Monoclinic In2Ga2MgCdO8 from first principles

In2Ga2MgCdO8 was modelled from InGaZnO4 (R3m) by replacing Zn by Cd, then replacing 50% of the Cd by Mg in an ordered pattern.

How was it computed?
VASP relaxed the cell in PBEsol, with PBE PAW potentials (O, Mg, Ga_d, Cd, In_d), a 520 eV cutoff, Gaussian smearing of 0.02 eV. That geometry also served for the hybrid HSE06@PBE (GPAW). A copy was also relaxed with the machine-learned potential MACE-MPA-0.

Computing times, on virtual CPUs of a shared server
Method | k-points | One run
PBEsol (VASP) | 8×5×8 | not given
SCAN (VASP) | 8×5×8 | not given
HSE06@PBE (GPAW) | 4×3×4 | 16 min on 8 CPUs
MACE-MPA-0 | n/a | under 1 s on 1 CPU
One run is the wall time to compute the 14-atom cell from scratch, at fixed geometry with those k-points, plus any analysis of its bands, orbitals and charges, which differs between methods.

Where are the atoms?
The crystal is monoclinic (Cm). Its primitive cell in extended XYZ format, in Å:
14
Lattice="1.6794 2.9088 0 -5.061 2.922 -0.0037 0.0086 -1.9442 8.7472" pbc="T T T"
O 0.003 -0.002 7.75
O -1.666 2.901 7.915
O -3.391 3.897 1.167
O -1.662 0.96 1.188
O 0.017 -0.01 3.124
O -1.708 2.925 3.132
O -3.494 3.956 5.101
O -1.573 0.908 5.046
Mg 0.007 -0.004 5.716
Cd -1.72 2.932 5.771
Ga -3.391 3.897 3.125
Ga -1.671 0.965 3.132
In -0.004 0.002 0.118
In -1.675 2.906 0.175

What is known of its stability?
At 0 K, MACE-MPA-0 finds no imaginary vibration in a supercell of 28 atoms. Its PBEsol energy of mixing from InGaCdO4 and InGaMgO4 in the R3m structure is +6 meV/atom.

What does the calculation predict?
Method | Band gap (eV) | Formation energy (eV/atom) | Volume per atom (Å³) | Bulk modulus (GPa)
PBEsol | 1.33 | −1.837 | 12.26 | n/a
HSE06@PBE | 2.89 | n/a | n/a | n/a
MACE-MPA-0 | n/a | −1.898 | 12.72 | 138

In PBEsol the gap is nearly direct in this ordered cell; the valence edge is mainly O p; the conduction edge is mainly O s, In s and Ga s.